Relaxed structures: Cs3MnH5

One point defect at a time was put into Cs3MnH5: Mn vacancy; H interstitial; Li interstitial. The perfect cell has 36 atoms. Its lattice was held, and the atoms relaxed.

Cs3MnH5 (I4/mcm), spin-polarized, relaxed in r2SCAN:
{"group": "I4/mcm", "cell": {"a": 8.33, "c": 12.567}, "sites": [["Cs", "4a", 0, 0, 0.25], ["Cs", "8h", 0.1806, 0.3194, 0.5], ["H", "4c", 0, 0, 0], ["H", "16l", 0.1202, 0.3798, 0.1654], ["Mn", "4b", 0, 0.5, 0.25]]}

Cs3MnH5 (I4/mcm), spin-polarized, relaxed in PBEsol:
{"group": "I4/mcm", "cell": {"a": 8.15, "c": 12.31}, "sites": [["Cs", "4a", 0, 0, 0.25], ["Cs", "8h", 0.1798, 0.3202, 0.5], ["H", "4c", 0, 0, 0], ["H", "16l", 0.1207, 0.3793, 0.1647], ["Mn", "4b", 0, 0.5, 0.25]]}

Cs3MnH5 (I4/mcm), spin-polarized, relaxed in r2SCAN+rVV10:
{"group": "I4/mcm", "cell": {"a": 8.196, "c": 12.447}, "sites": [["Cs", "4a", 0, 0, 0.25], ["Cs", "8h", 0.1798, 0.3202, 0.5], ["H", "4c", 0, 0, 0], ["H", "16l", 0.1223, 0.3777, 0.1653], ["Mn", "4b", 0, 0.5, 0.25]]}

A neutral Mn vacancy in Cs3MnH5 (I4/mcm), 36-atom cell, spin-polarized, relaxed in r2SCAN:
{"group": "P-42m", "cell": {"a": 8.33, "c": 12.567}, "sites": [["Cs", "2e", 0, 0.5, 0], ["Cs", "2f", 0, 0.5, 0.5], ["Cs", "4n", 0.179, 0.179, 0.257], ["Cs", "4n", 0.3389, 0.3389, 0.7998], ["H", "4m", 0, 0.5, 0.2514], ["H", "4n", 0.1112, 0.1112, 0.9086], ["H", "4n", 0.1384, 0.1384, 0.5228], ["H", "4n", 0.3292, 0.3292, 0.0758], ["H", "4n", 0.3821, 0.3821, 0.412], ["Mn", "1a", 0, 0, 0], ["Mn", "1b", 0.5, 0.5, 0.5], ["Mn", "1c", 0, 0, 0.5]]}

A neutral Mn vacancy in Cs3MnH5 (I4/mcm), 36-atom cell, spin-polarized, relaxed in PBEsol:
{"group": "P-42m", "cell": {"a": 8.15, "c": 12.31}, "sites": [["Cs", "2e", 0, 0.5, 0], ["Cs", "2f", 0, 0.5, 0.5], ["Cs", "4n", 0.1767, 0.1767, 0.262], ["Cs", "4n", 0.3391, 0.3391, 0.8043], ["H", "4m", 0, 0.5, 0.2513], ["H", "4n", 0.1068, 0.1068, 0.9051], ["H", "4n", 0.1402, 0.1402, 0.529], ["H", "4n", 0.3188, 0.3188, 0.0769], ["H", "4n", 0.3834, 0.3834, 0.4105], ["Mn", "1a", 0, 0, 0], ["Mn", "1b", 0.5, 0.5, 0.5], ["Mn", "1c", 0, 0, 0.5]]}

A neutral Mn vacancy in Cs3MnH5 (I4/mcm), 36-atom cell, spin-polarized, relaxed in r2SCAN+rVV10:
{"group": "P-42m", "cell": {"a": 8.196, "c": 12.447}, "sites": [["Cs", "2e", 0, 0.5, 0], ["Cs", "2f", 0, 0.5, 0.5], ["Cs", "4n", 0.1763, 0.1763, 0.2591], ["Cs", "4n", 0.3386, 0.3386, 0.7976], ["H", "4m", 0, 0.5, 0.2522], ["H", "4n", 0.1126, 0.1126, 0.9077], ["H", "4n", 0.14, 0.14, 0.5271], ["H", "4n", 0.3273, 0.3273, 0.0764], ["H", "4n", 0.3804, 0.3804, 0.4114], ["Mn", "1a", 0, 0, 0], ["Mn", "1b", 0.5, 0.5, 0.5], ["Mn", "1c", 0, 0, 0.5]]}

A neutral H interstitial in Cs3MnH5 (I4/mcm), 36-atom cell, spin-polarized, relaxed in r2SCAN:
37
Lattice="-8.3299 0 0 0 -8.3299 0 0 0 12.5671" pbc="T T T"
H -0.029 -8.327 0.045
Cs -5.711 -6.806 0.037
Cs -1.567 -5.7 0.019
H -4.188 -4.166 0.034
Cs -2.658 -1.536 0.081
H -7.528 -4.788 1.667
H -3.212 -7.339 2.108
H -5.202 -1.004 2.094
H -0.897 -3.302 2.31
Mn -8.193 -4.363 3.136
Cs -4.261 -4.241 3.188
Cs -8.284 -0.105 3.198
Mn -4.167 -0.053 3.17
H -7.183 -5.567 3.567
H -1.086 -5.094 4.098
H -3.123 -1.098 4.142
H -7.365 -3.203 4.158
H -5.104 -7.448 4.333
Cs -1.483 -2.716 6.222
Cs -2.636 -6.857 6.272
H -4.15 -4.199 6.324
Cs -5.658 -1.55 6.328
H -8.324 -0.049 6.327
Cs -6.805 -5.716 6.417
H -5.125 -7.349 8.393
H -1.04 -5.161 8.379
H -7.361 -3.149 8.42
H -3.132 -1.015 8.373
Cs -4.137 -4.182 9.446
Mn -4.129 -0.023 9.45
Cs -0.035 -0.023 9.445
Mn -0.038 -4.174 9.455
H -3.14 -7.367 10.532
H -7.353 -5.201 10.478
H -1.034 -3.19 10.541
H -5.128 -1.026 10.502
Cs -6.803 -2.588 12.477

A neutral H interstitial in Cs3MnH5 (I4/mcm), 36-atom cell, spin-polarized, relaxed in PBEsol:
37
Lattice="-8.1495 0 0 0 -8.1495 0 0 0 12.3104" pbc="T T T"
H -0.029 -8.147 0.043
Cs -5.58 -6.67 0.039
Cs -1.522 -5.568 0.025
H -4.101 -4.078 0.035
Cs -2.611 -1.495 0.071
H -7.36 -4.703 1.655
H -5.095 -0.988 2.041
H -3.14 -7.176 2.058
H -0.854 -3.241 2.167
Mn -8.01 -4.246 3.092
Cs -4.155 -4.141 3.123
Cs -8.114 -0.101 3.133
Mn -4.086 -0.048 3.105
H -6.98 -5.461 3.413
H -1.038 -5.013 4.057
H -7.191 -3.13 4.126
H -3.066 -1.067 4.083
H -5.02 -7.268 4.238
Cs -2.594 -6.716 6.147
Cs -1.451 -2.659 6.122
H -4.063 -4.107 6.196
Cs -5.531 -1.506 6.205
H -8.149 -0.048 6.2
Cs -6.675 -5.582 6.262
H -5.022 -7.184 8.212
H -1.021 -5.059 8.2
H -7.196 -3.08 8.242
H -3.063 -0.994 8.197
Cs -4.052 -4.096 9.255
Mn -0.038 -4.087 9.262
Mn -4.044 -0.019 9.259
Cs -0.036 -0.016 9.254
H -3.074 -7.201 10.33
H -7.193 -5.091 10.282
H -1.021 -3.117 10.327
H -5.023 -1.005 10.299
Cs -6.669 -2.545 12.222

A neutral H interstitial in Cs3MnH5 (I4/mcm), 36-atom cell, spin-polarized, relaxed in r2SCAN+rVV10:
37
Lattice="-8.1962 0 0 0 -8.1962 0 0 0 12.4471" pbc="T T T"
H -0.032 -8.184 0.045
Cs -5.61 -6.707 0.037
Cs -1.541 -5.597 0.013
H -4.13 -4.097 0.033
Cs -2.619 -1.509 0.086
H -7.387 -4.741 1.647
H -3.141 -7.206 2.089
H -5.138 -1.005 2.073
H -0.896 -3.235 2.267
Mn -8.058 -4.295 3.103
Mn -4.106 -0.049 3.142
Cs -4.176 -4.166 3.154
Cs -8.17 -0.102 3.164
H -7.042 -5.488 3.531
H -1.079 -5.041 4.061
H -7.234 -3.138 4.125
H -3.064 -1.094 4.112
H -5.045 -7.306 4.296
Cs -2.598 -6.751 6.211
Cs -1.453 -2.678 6.168
H -4.083 -4.133 6.263
Cs -5.563 -1.522 6.263
H -8.189 -0.047 6.266
Cs -6.706 -5.614 6.36
H -5.059 -7.219 8.312
H -1.044 -5.094 8.302
H -7.228 -3.078 8.34
H -3.063 -1.019 8.283
Cs -4.085 -4.116 9.357
Mn -0.041 -4.103 9.367
Mn -4.057 -0.027 9.357
Cs -0.02 -0.016 9.357
H -3.07 -7.237 10.434
H -7.218 -5.129 10.382
H -1.037 -3.116 10.444
H -5.056 -1.03 10.403
Cs -6.708 -2.547 12.361

A neutral Li interstitial in Cs3MnH5 (I4/mcm), 36-atom cell, spin-polarized, relaxed in r2SCAN:
37
Lattice="-8.3299 0 0 0 -8.3299 0 0 0 12.5671" pbc="T T T"
Cs -5.673 -6.692 0.024
Cs -1.453 -5.674 0.057
H -4.724 -0.639 1.921
H -0.89 -3.247 1.979
H -2.466 -7.304 2.736
H -8.087 -5.893 2.708
Cs -7.662 -0.612 2.777
Mn -0.075 -4.223 3.219
Cs -4.101 -4.025 3.165
Mn -3.879 -8.24 3.296
Li -1.095 -6.633 3.877
H -5.004 -7.255 4.24
H -7.377 -3.243 4.28
H -1.295 -4.859 4.429
H -3.423 -1.17 4.408
H -0.43 -7.774 5.29
Cs -6.839 -5.574 6.202
Cs -1.554 -2.449 6.238
Cs -5.757 -1.434 6.302
H -4.226 -3.966 6.366
Cs -2.911 -6.638 6.561
H -0.986 -5.109 8.263
H -5.359 -7.398 8.441
H -7.387 -3.003 8.386
H -3.218 -0.916 8.383
Cs -0.041 -8.211 9.449
Mn -0.041 -4.108 9.363
Mn -4.221 -8.285 9.485
Cs -4.125 -4.041 9.454
H -3.175 -7.189 10.402
H -7.377 -5.144 10.41
H -1.062 -3.166 10.455
H -5.065 -0.973 10.633
Cs -6.768 -2.708 12.294
H -8.228 -0.019 12.395
H -4.08 -4.131 12.539
Cs -2.56 -1.494 12.562

A neutral Li interstitial in Cs3MnH5 (I4/mcm), 36-atom cell, spin-polarized, relaxed in PBEsol:
37
Lattice="-8.1495 0 0 0 -8.1495 0 0 0 12.3104" pbc="T T T"
Cs -5.518 -6.613 0.003
Cs -1.455 -5.549 0.025
H -4.056 -4.045 0.031
H -0.791 -3.165 1.874
H -4.644 -0.706 1.911
H -2.378 -7.242 2.536
H -7.836 -5.719 2.608
Cs -7.486 -0.562 2.73
Cs -4.06 -3.923 3.118
Mn -3.767 -8.071 3.21
Mn -0.104 -4.112 3.161
Li -1.127 -6.492 3.753
H -4.875 -7.074 4.116
H -7.089 -3.209 4.089
H -1.286 -4.705 4.32
H -3.34 -1.152 4.333
H -0.43 -7.583 5.167
Cs -6.697 -5.448 6.132
H -4.12 -3.862 6.232
Cs -1.512 -2.37 6.156
Cs -5.613 -1.375 6.198
Cs -2.853 -6.497 6.448
H -0.966 -4.996 8.092
H -7.222 -2.943 8.222
H -3.176 -0.913 8.202
H -5.25 -7.224 8.253
Mn -0.04 -4.025 9.195
Mn -4.15 -8.109 9.293
Cs -0.038 -8.028 9.281
Cs -4.04 -3.948 9.272
H -3.136 -7.059 10.251
H -7.217 -5.031 10.25
H -1.031 -3.102 10.29
H -5.018 -0.93 10.438
Cs -6.644 -2.657 12.063
H -8.043 -0.017 12.167
Cs -2.519 -1.446 12.298

A neutral Li interstitial in Cs3MnH5 (I4/mcm), 36-atom cell, spin-polarized, relaxed in r2SCAN+rVV10:
37
Lattice="-8.1962 0 0 0 -8.1962 0 0 0 12.4471" pbc="T T T"
Cs -1.43 -5.579 0.04
Cs -5.577 -6.587 0.065
H -4.661 -0.71 1.914
H -0.892 -3.185 1.955
H -2.411 -7.2 2.647
H -7.931 -5.809 2.67
Cs -7.55 -0.608 2.738
Cs -4.042 -3.943 3.13
Mn -3.814 -8.114 3.249
Mn -0.073 -4.152 3.193
Li -1.075 -6.551 3.837
H -4.949 -7.109 4.152
H -7.219 -3.186 4.237
H -1.273 -4.794 4.407
H -3.339 -1.121 4.405
H -0.409 -7.681 5.258
Cs -6.722 -5.485 6.159
Cs -1.511 -2.406 6.21
Cs -5.692 -1.377 6.23
H -4.155 -3.883 6.292
Cs -2.872 -6.541 6.495
H -0.98 -5.044 8.179
H -7.227 -2.96 8.307
H -3.177 -0.921 8.313
H -5.289 -7.236 8.36
Cs -0.041 -8.091 9.345
Mn -0.032 -4.049 9.276
Mn -4.17 -8.14 9.403
Cs -4.086 -3.984 9.358
H -3.109 -7.056 10.311
H -7.243 -5.087 10.324
H -1.052 -3.09 10.347
H -5.031 -0.939 10.549
Cs -6.667 -2.677 12.195
H -8.088 -0.014 12.27
H -4.016 -4.055 12.423
Cs -2.519 -1.451 12.425
